Crystal record: RuCoPt2Al6 (P3m1)

This crystal was derived from RuCoCu2Al6 (P3m1; itself made from CoCu3Al6 by substitution) by replacing Cu by Pt.

How was it computed?
Structure relaxed by r2SCAN in a DFT program. Relaxed separately: the hybrid HSE06, PBEsol and the machine-learned potential SevenNet-0.

Computing times, on virtual CPUs of a shared AMD EPYC server
Method | k-points | One run
r2SCAN | 10×10×4 | 2.3 min on 1 CPU
PBEsol | 10×10×4 | 35 s on 1 CPU
r2SCAN (second run) | 10×10×4 | 48 s on 1 CPU
HSE06 | 10×10×4 | 52 s on 8 CPUs
HSE12 | 10×10×4 | 70 s on 8 CPUs
SevenNet-0 | n/a | under 1 s on 1 CPU
One run is the wall time to compute the 10-atom cell from scratch, at fixed geometry with those k-points, plus any analysis of its bands, orbitals and charges, which differs between methods.

The properties listed below are for a state with no moment on Co. HSE06 tends to make a metal's bands too wide and its moments too large, so a GGA is often nearer to measurement. The density of states is a broadened average over interpolated bands, and can be 20% or more from the value at the Fermi level itself.

Where are the atoms?
The crystal is trigonal (P3m1). Its primitive cell in extended XYZ format, in Å:
10
Lattice="4.1349 0 0 -2.0675 3.581 0 0 0 10.2284" pbc="T T T"
Al 0 0 1.928
Al 0 0 6.923
Al 0 2.387 3.354
Al 0 2.387 8.412
Al 2.067 1.194 10.155
Al 2.067 1.194 4.924
Co 0 0 4.364
Pt 0 2.387 0.88
Pt 0 2.387 5.876
Ru 0 0 9.441

What does the calculation predict?
Property | r2SCAN | HSE06 | PBEsol | SevenNet-0
Formation energy (eV/atom) | −0.741 | −0.757 | −0.699 | −0.804
Volume per atom (Å³) | 15.15 | 15.04 | 15.08 | 15.48
Bulk modulus (GPa) | 162 | 163 | 159 | 140
Density of states at E_F (states/eV per atom) | 0.55 | 0.45 | 0.57 | n/a
Shear modulus (GPa) | 73 | 67 | 70 | 37
Debye temperature from elasticity (K) | 412 | 394 | 402 | 296
Highest phonon at Γ (cm⁻¹) | n/a | 399 | 396 | 340

It has no band gap in r2SCAN, and the states at the Fermi level are mainly Al p, Co d and Ru d. It has none in HSE06 or HSE12 either.

What is known of its stability?
At 0 K, PBEsol finds no imaginary vibration at the zone centre.